Relaxed structures: IrAl

Superlattices of IrAl and PtAl were built with (111) interfaces. Each has n planes of Ir and then n of Pt, and n was varied. Each stands free: its atoms and lattice relaxed, so the two kinds of layer share one in-plane lattice. The two pure crystals are given unstrained, in the same structure.

IrAl (Pm-3m), relaxed in r2SCAN (VASP):
{"group": "Pm-3m", "cell": {"a": 2.994}, "sites": [["Al", "1b", 0.5, 0.5, 0.5], ["Ir", "1a", 0, 0, 0]]}

IrAl (Pm-3m), relaxed in SCAN (GPAW):
{"group": "Pm-3m", "cell": {"a": 2.968}, "sites": [["Al", "1b", 0.5, 0.5, 0.5], ["Ir", "1a", 0, 0, 0]]}

IrAl (Pm-3m), relaxed in HSE06 (VASP):
{"group": "Pm-3m", "cell": {"a": 2.987}, "sites": [["Al", "1b", 0.5, 0.5, 0.5], ["Ir", "1a", 0, 0, 0]]}

IrPtAl2 (Fm-3m), 1 + 1 superlattice, unstable to distortion according to a learned potential, relaxed in r2SCAN (VASP):
{"group": "Fm-3m", "cell": {"a": 6.066}, "sites": [["Al", "8c", 0.25, 0.25, 0.25], ["Ir", "4b", 0, 0, 0.5], ["Pt", "4a", 0, 0, 0]]}

IrPtAl2 (Fm-3m), 1 + 1 superlattice, unstable to distortion according to a learned potential, relaxed in PBEsol (VASP):
{"group": "Fm-3m", "cell": {"a": 6.058}, "sites": [["Al", "8c", 0.25, 0.25, 0.25], ["Ir", "4b", 0, 0, 0.5], ["Pt", "4a", 0, 0, 0]]}

IrPtAl2 (Fm-3m), 1 + 1 superlattice, unstable to distortion according to a learned potential, relaxed in SCAN (GPAW):
{"group": "Fm-3m", "cell": {"a": 6.007}, "sites": [["Al", "8c", 0.25, 0.25, 0.25], ["Ir", "4b", 0, 0, 0.5], ["Pt", "4a", 0, 0, 0]]}

IrPtAl2 (Fm-3m), 1 + 1 superlattice, unstable to distortion according to a learned potential, relaxed in HSE06 (VASP):
{"group": "Fm-3m", "cell": {"a": 6.059}, "sites": [["Al", "8c", 0.25, 0.25, 0.25], ["Ir", "4b", 0, 0, 0.5], ["Pt", "4a", 0, 0, 0]]}

IrPtAl2 (R-3m), 2 + 2 superlattice, unstable to distortion according to a learned potential, relaxed in PBEsol (VASP):
{"group": "R-3m", "cell": {"a": 4.274, "c": 21.098}, "sites": [["Al", "3a", 0, 0, 0], ["Al", "3b", 0, 0, 0.5], ["Al", "6c", 0, 0, 0.251], ["Ir", "6c", 0, 0, 0.3743], ["Pt", "6c", 0, 0, 0.1207]]}

IrPtAl2 (P-3m1), 3 + 3 superlattice, unstable to distortion according to a learned potential, relaxed in PBEsol (VASP):
{"group": "P-3m1", "cell": {"a": 4.271, "c": 10.54}, "sites": [["Al", "2c", 0, 0, 0.2533], ["Al", "2d", "1/3", "2/3", 0.0846], ["Al", "2d", "1/3", "2/3", 0.5801], ["Ir", "1b", 0, 0, 0.5], ["Ir", "2d", "1/3", "2/3", 0.3372], ["Pt", "1a", 0, 0, 0], ["Pt", "2d", "1/3", "2/3", 0.8227]]}

IrPtAl2 (R-3m), 4 + 4 superlattice, unstable to distortion according to a learned potential, relaxed in r2SCAN (VASP):
{"group": "R-3m", "cell": {"a": 4.279, "c": 42.134}, "sites": [["Al", "3a", 0, 0, 0], ["Al", "3b", 0, 0, 0.5], ["Al", "6c", 0, 0, 0.1246], ["Al", "6c", 0, 0, 0.2515], ["Al", "6c", 0, 0, 0.3738], ["Ir", "6c", 0, 0, 0.0612], ["Ir", "6c", 0, 0, 0.3129], ["Pt", "6c", 0, 0, 0.1887], ["Pt", "6c", 0, 0, 0.4348]]}

IrPtAl2 (R-3m), 4 + 4 superlattice, unstable to distortion according to a learned potential, relaxed in PBEsol (VASP):
{"group": "R-3m", "cell": {"a": 4.273, "c": 42.08}, "sites": [["Al", "3a", 0, 0, 0], ["Al", "3b", 0, 0, 0.5], ["Al", "6c", 0, 0, 0.1262], ["Al", "6c", 0, 0, 0.2486], ["Al", "6c", 0, 0, 0.3755], ["Ir", "6c", 0, 0, 0.1871], ["Ir", "6c", 0, 0, 0.4388], ["Pt", "6c", 0, 0, 0.0651], ["Pt", "6c", 0, 0, 0.3113]]}

PtAl (Pm-3m), relaxed in r2SCAN (VASP):
{"group": "Pm-3m", "cell": {"a": 3.066}, "sites": [["Al", "1b", 0.5, 0.5, 0.5], ["Pt", "1a", 0, 0, 0]]}

PtAl (Pm-3m), relaxed in SCAN (GPAW):
{"group": "Pm-3m", "cell": {"a": 3.036}, "sites": [["Al", "1b", 0.5, 0.5, 0.5], ["Pt", "1a", 0, 0, 0]]}

PtAl (Pm-3m), relaxed in HSE06 (VASP):
{"group": "Pm-3m", "cell": {"a": 3.065}, "sites": [["Al", "1b", 0.5, 0.5, 0.5], ["Pt", "1a", 0, 0, 0]]}
